Relaxed structures: SrLu2HfO6

Biaxial strain was applied to SrLu2HfO6 in the (0001) plane. Positive strain is tensile. Indices refer to the conventional cell of the ordered crystal (R-3). The atoms and the rest of the lattice relaxed, so that the only stress is the imposed one.

SrLu2HfO6 (R-3), -2% biaxial strain in the (0001) plane, relaxed in HSE06 (VASP):
{"group": "R-3", "cell": {"a": 5.752, "c": 15.227}, "sites": [["Hf", "3b", 0, 0, 0.5], ["Lu", "6c", 0, 0, 0.2972], ["O", "18f", 0.0151, 0.2838, 0.4119], ["Sr", "3a", 0, 0, 0]]}

SrLu2HfO6 (R-3), -2% biaxial strain in the (0001) plane, relaxed in PBEsol (VASP):
{"group": "R-3", "cell": {"a": 5.721, "c": 15.173}, "sites": [["Hf", "3b", 0, 0, 0.5], ["Lu", "6c", 0, 0, 0.2976], ["O", "18f", 0.0156, 0.7303, 0.4117], ["Sr", "3a", 0, 0, 0]]}

SrLu2HfO6 (R-3), -2% biaxial strain in the (0001) plane, relaxed in r2SCAN (VASP):
{"group": "R-3", "cell": {"a": 5.751, "c": 15.214}, "sites": [["Hf", "3b", 0, 0, 0.5], ["Lu", "6c", 0, 0, 0.2973], ["O", "18f", 0.016, 0.2847, 0.4119], ["Sr", "3a", 0, 0, 0]]}

SrLu2HfO6 (R-3), -1% biaxial strain in the (0001) plane, relaxed in HSE06 (VASP):
{"group": "R-3", "cell": {"a": 5.811, "c": 15.13}, "sites": [["Hf", "3b", 0, 0, 0.5], ["Lu", "6c", 0, 0, 0.2968], ["O", "18f", 0.0161, 0.2833, 0.4116], ["Sr", "3a", 0, 0, 0]]}

SrLu2HfO6 (R-3), -1% biaxial strain in the (0001) plane, relaxed in PBEsol (VASP):
{"group": "R-3", "cell": {"a": 5.779, "c": 15.064}, "sites": [["Hf", "3b", 0, 0, 0.5], ["Lu", "6c", 0, 0, 0.297], ["O", "18f", 0.0165, 0.2847, 0.4114], ["Sr", "3a", 0, 0, 0]]}

SrLu2HfO6 (R-3), -1% biaxial strain in the (0001) plane, relaxed in r2SCAN (VASP):
{"group": "R-3", "cell": {"a": 5.81, "c": 15.113}, "sites": [["Hf", "3b", 0, 0, 0.5], ["Lu", "6c", 0, 0, 0.2968], ["O", "18f", 0.017, 0.2842, 0.4116], ["Sr", "3a", 0, 0, 0]]}

SrLu2HfO6 (R-3), +1% biaxial strain in the (0001) plane, relaxed in HSE06 (VASP):
{"group": "R-3", "cell": {"a": 5.929, "c": 14.962}, "sites": [["Hf", "3b", 0, 0, 0.5], ["Lu", "6c", 0, 0, 0.296], ["O", "18f", 0.0181, 0.2821, 0.4111], ["Sr", "3a", 0, 0, 0]]}

SrLu2HfO6 (R-3), +1% biaxial strain in the (0001) plane, relaxed in PBEsol (VASP):
{"group": "R-3", "cell": {"a": 5.896, "c": 14.873}, "sites": [["Hf", "3b", 0, 0, 0.5], ["Lu", "6c", 0, 0, 0.2959], ["O", "18f", 0.0183, 0.2835, 0.4109], ["Sr", "3a", 0, 0, 0]]}

SrLu2HfO6 (R-3), +1% biaxial strain in the (0001) plane, relaxed in r2SCAN (VASP):
{"group": "R-3", "cell": {"a": 5.927, "c": 14.918}, "sites": [["Hf", "3b", 0, 0, 0.5], ["Lu", "6c", 0, 0, 0.2956], ["O", "18f", 0.0187, 0.7357, 0.4111], ["Sr", "3a", 0, 0, 0]]}

SrLu2HfO6 (R-3), +2% biaxial strain in the (0001) plane, relaxed in HSE06 (VASP):
{"group": "R-3", "cell": {"a": 5.987, "c": 14.893}, "sites": [["Hf", "3b", 0, 0, 0.5], ["Lu", "6c", 0, 0, 0.2958], ["O", "18f", 0.0191, 0.7378, 0.4109], ["Sr", "3a", 0, 0, 0]]}

SrLu2HfO6 (R-3), +2% biaxial strain in the (0001) plane, relaxed in PBEsol (VASP):
{"group": "R-3", "cell": {"a": 5.954, "c": 14.792}, "sites": [["Hf", "3b", 0, 0, 0.5], ["Lu", "6c", 0, 0, 0.2955], ["O", "18f", 0.0193, 0.2829, 0.4106], ["Sr", "3a", 0, 0, 0]]}

SrLu2HfO6 (R-3), +2% biaxial strain in the (0001) plane, relaxed in r2SCAN (VASP):
{"group": "R-3", "cell": {"a": 5.986, "c": 14.842}, "sites": [["Hf", "3b", 0, 0, 0.5], ["Lu", "6c", 0, 0, 0.2953], ["O", "18f", 0.0196, 0.2823, 0.4109], ["Sr", "3a", 0, 0, 0]]}

SrLu2HfO6 (R-3), +2% biaxial strain in the (0001) plane, other dimensions held, relaxed in HSE06 (VASP):
{"group": "R-3", "cell": {"a": 5.987, "c": 15.042}, "sites": [["Hf", "3b", 0, 0, 0.5], ["Lu", "6c", 0, 0, 0.2968], ["O", "18f", 0.0204, 0.7389, 0.4109], ["Sr", "3a", 0, 0, 0]]}

SrLu2HfO6 (R-3), +2% biaxial strain in the (0001) plane, other dimensions held, relaxed in PBEsol (VASP):
{"group": "R-3", "cell": {"a": 5.954, "c": 14.963}, "sites": [["Hf", "3b", 0, 0, 0.5], ["Lu", "6c", 0, 0, 0.2968], ["O", "18f", 0.0207, 0.283, 0.4107], ["Sr", "3a", 0, 0, 0]]}

SrLu2HfO6 (R-3), +2% biaxial strain in the (0001) plane, other dimensions held, relaxed in r2SCAN (VASP):
{"group": "R-3", "cell": {"a": 5.986, "c": 15.031}, "sites": [["Hf", "3b", 0, 0, 0.5], ["Lu", "6c", 0, 0, 0.2967], ["O", "18f", 0.0212, 0.2825, 0.4109], ["Sr", "3a", 0, 0, 0]]}
